Relaxed structures: WMn2Si

In WMn2Si, one Si atom in 8 was replaced by Al or Ga. All runs used one cell of 32 atoms, in which the atoms and the lattice relaxed.

WMn2Si (P4/mmm), relaxed in HSE06:
{"group": "P4/mmm", "cell": {"a": 4.019, "c": 2.92}, "sites": [["Mn", "2e", 0, 0.5, 0.5], ["Si", "1c", 0.5, 0.5, 0], ["W", "1a", 0, 0, 0]]}

Al substituting for Si in WMn2Si (P4/mmm), 1 in 8, spin-polarized, relaxed in r2SCAN:
{"group": "I4/mmm", "cell": {"a": 8.071, "c": 11.805}, "sites": [["Al", "2b", 0, 0, 0.5], ["Mn", "16n", 0, 0.249, 0.1252], ["Mn", "16n", 0, 0.2538, 0.3738], ["Si", "2a", 0, 0, 0], ["Si", "4c", 0, 0.5, 0], ["Si", "4d", 0, 0.5, 0.25], ["Si", "4e", 0, 0, 0.2527], ["W", "8f", 0.25, 0.25, 0.25], ["W", "8h", 0.2494, 0.2494, 0]]}

Al substituting for Si in WMn2Si (P4/mmm), 1 in 8, spin-polarized, relaxed in PBEsol:
{"group": "I4/mmm", "cell": {"a": 8.049, "c": 11.768}, "sites": [["Al", "2b", 0, 0, 0.5], ["Mn", "16n", 0, 0.249, 0.1252], ["Mn", "16n", 0, 0.254, 0.3739], ["Si", "2a", 0, 0, 0], ["Si", "4c", 0, 0.5, 0], ["Si", "4d", 0, 0.5, 0.25], ["Si", "4e", 0, 0, 0.2525], ["W", "8f", 0.25, 0.25, 0.25], ["W", "8h", 0.2495, 0.2495, 0]]}

Al substituting for Si in WMn2Si (P4/mmm), 1 in 8, spin-polarized, relaxed in r2SCAN+rVV10:
{"group": "I4/mmm", "cell": {"a": 8.054, "c": 11.782}, "sites": [["Al", "2b", 0, 0, 0.5], ["Mn", "16n", 0, 0.249, 0.1252], ["Mn", "16n", 0, 0.2537, 0.3739], ["Si", "2a", 0, 0, 0], ["Si", "4c", 0, 0.5, 0], ["Si", "4d", 0, 0.5, 0.25], ["Si", "4e", 0, 0, 0.2526], ["W", "8f", 0.25, 0.25, 0.25], ["W", "8h", 0.2494, 0.2494, 0]]}

Ga substituting for Si in WMn2Si (P4/mmm), 1 in 8, relaxed in r2SCAN:
{"group": "I4/mmm", "cell": {"a": 8.065, "c": 11.83}, "sites": [["Ga", "2b", 0, 0, 0.5], ["Mn", "16n", 0, 0.2491, 0.1247], ["Mn", "16n", 0, 0.2539, 0.373], ["Si", "2a", 0, 0, 0], ["Si", "4c", 0, 0.5, 0], ["Si", "4d", 0, 0.5, 0.25], ["Si", "4e", 0, 0, 0.2502], ["W", "8f", 0.25, 0.25, 0.25], ["W", "8h", 0.25, 0.25, 0.5]]}

Ga substituting for Si in WMn2Si (P4/mmm), 1 in 8, relaxed in PBEsol:
{"group": "I4/mmm", "cell": {"a": 8.041, "c": 11.792}, "sites": [["Ga", "2b", 0, 0, 0.5], ["Mn", "16n", 0, 0.249, 0.1247], ["Mn", "16n", 0, 0.2536, 0.3731], ["Si", "2a", 0, 0, 0], ["Si", "4c", 0, 0.5, 0], ["Si", "4d", 0, 0.5, 0.25], ["Si", "4e", 0, 0, 0.2502], ["W", "8f", 0.25, 0.25, 0.25], ["W", "8h", 0.25, 0.25, 0]]}

Ga substituting for Si in WMn2Si (P4/mmm), 1 in 8, relaxed in r2SCAN+rVV10:
{"group": "I4/mmm", "cell": {"a": 8.049, "c": 11.802}, "sites": [["Ga", "2b", 0, 0, 0.5], ["Mn", "16n", 0, 0.2491, 0.1247], ["Mn", "16n", 0, 0.2538, 0.3731], ["Si", "2a", 0, 0, 0], ["Si", "4c", 0, 0.5, 0], ["Si", "4d", 0, 0.5, 0.25], ["Si", "4e", 0, 0, 0.2502], ["W", "8f", 0.25, 0.25, 0.25], ["W", "8h", 0.2499, 0.2499, 0.5]]}

Ga substituting for Si in WMn2Si (P4/mmm), 1 in 8, relaxed in HSE06:
{"group": "I4/mmm", "cell": {"a": 8.046, "c": 11.739}, "sites": [["Ga", "2b", 0, 0, 0.5], ["Mn", "16n", 0, 0.2487, 0.1249], ["Mn", "16n", 0, 0.2542, 0.3731], ["Si", "2a", 0, 0, 0], ["Si", "4c", 0, 0.5, 0], ["Si", "4d", 0, 0.5, 0.25], ["Si", "4e", 0, 0, 0.2502], ["W", "8f", 0.25, 0.25, 0.25], ["W", "8h", 0.2498, 0.2498, 0]]}
